Crystal record: LiCo2SbSe4 (I-42m)

LiCo2SbSe4 was derived from LiCu2SbSe4 (I-42m) by replacing Cu by Co.

VASP relaxed the cell in r2SCAN, with PBE PAW potentials (Li_sv, Co, Se, Sb), a 520 eV cutoff, Gaussian smearing of 0.1 eV. A copy was also relaxed with the machine-learned potential MACE-MPA-0.

Computing times, on virtual CPUs of a shared AMD EPYC server
Method | k-points | One run
r2SCAN (VASP) | 9×9×9 | not given
r2SCAN (GPAW) | 9×9×9 | 10 min on 8 CPUs
HSE06 (VASP) | 5×5×5 | not given
MACE-MPA-0 | n/a | under 1 s on 1 CPU
One run is the wall time to compute the 8-atom cell from scratch, at fixed geometry with those k-points, plus any analysis of its bands, orbitals and charges, which differs between methods.

The properties listed below are for a state with no moment on Co. The density of states is a broadened average over interpolated bands, and can be 20% or more from the value at the Fermi level itself.

Method | Formation energy (eV/atom) | Volume per atom (Å³) | Density of states at E_F (states/eV per atom)
r2SCAN | −0.231 | 22.23 | 0.83
MACE-MPA-0 | −0.260 | 23.31 | n/a

It has no band gap in r2SCAN, and the states at the Fermi level are mainly Co d. Local-orbital PBEsol in the program SIESTA disagrees on the formation energy, giving −0.105 eV/atom.

At 0 K, MACE-MPA-0 finds almost no stiffness against one strain.

{"space_group": "I-42m (No. 121)", "abc_angstrom": [5.461, 5.461, 11.923], "angles": [90, 90, 90], "sites": [["Li", "2a", 0, 0, 0], ["Co", "4d", 0, 0.5, 0.25], ["Se", "8i", 0.2643, 0.2643, 0.3504], ["Sb", "2b", 0, 0, 0.5]]}